Trigonal CaLa2YIn8 from first principles

This crystal was derived from CaY3Al8 (R3m) by replacing Al by In, then replacing 66.7% of the Y by La in an ordered pattern.

How was it computed?
Structure relaxed by r2SCAN in the program VASP. Relaxed separately: PBEsol (VASP) and the machine-learned potential MACE-MPA-0.

Computing times, on virtual CPUs of a shared Intel Xeon server
Method | k-points | One run
r2SCAN (VASP) | 6×6×6 | 4.1 min on 16 CPUs
PBEsol (VASP) | 6×6×6 | 2.5 min on 8 CPUs
mBEEF (VASP) | 6×6×6 | 11 min on 4 CPUs
MACE-MPA-0 | n/a | under 1 s on 1 CPU
One run is the wall time to compute the 12-atom cell from scratch, at fixed geometry with those k-points, plus any analysis of its bands, orbitals and charges, which differs between methods.

The density of states is a broadened average over interpolated bands, and can be 20% or more from the value at the Fermi level itself.

Where are the atoms?
Trigonal, R3m (No. 160, hexagonal axes), with a = 6.098 Å, c = 29.831 Å
In 3a (0, 0, 0.3121), 3a (0, 0, 0.8124), 9b (0.0016, 0.5008, 0.0634), 9b (0.3322, 0.1661, 0.2278)
Ca 3a (0, 0, 0.9997)
La 3a (0, 0, 0.1237), 3a (0, 0, 0.6257)
Y 3a (0, 0, 0.4994)

What is known of its stability?
At 0 K, MACE-MPA-0 finds it unstable, with imaginary vibration at the zone centre (down to 25i cm⁻¹). Its r2SCAN energy of mixing from CaY3In8 and CaLa3In8 in the R3m structure is +8 meV/atom.

What does the calculation predict?
Property | Method and value
Formation energy (eV/atom) | r2SCAN gives −0.538, PBEsol gives −0.460, MACE-MPA-0 gives −0.413
Volume per atom (Å³) | r2SCAN gives 26.69, PBEsol gives 25.79, MACE-MPA-0 gives 27.05
Density of states within 0.4 eV of E_F (states/eV per atom) | r2SCAN gives 0.55, PBEsol gives 0.60

It has no band gap in r2SCAN.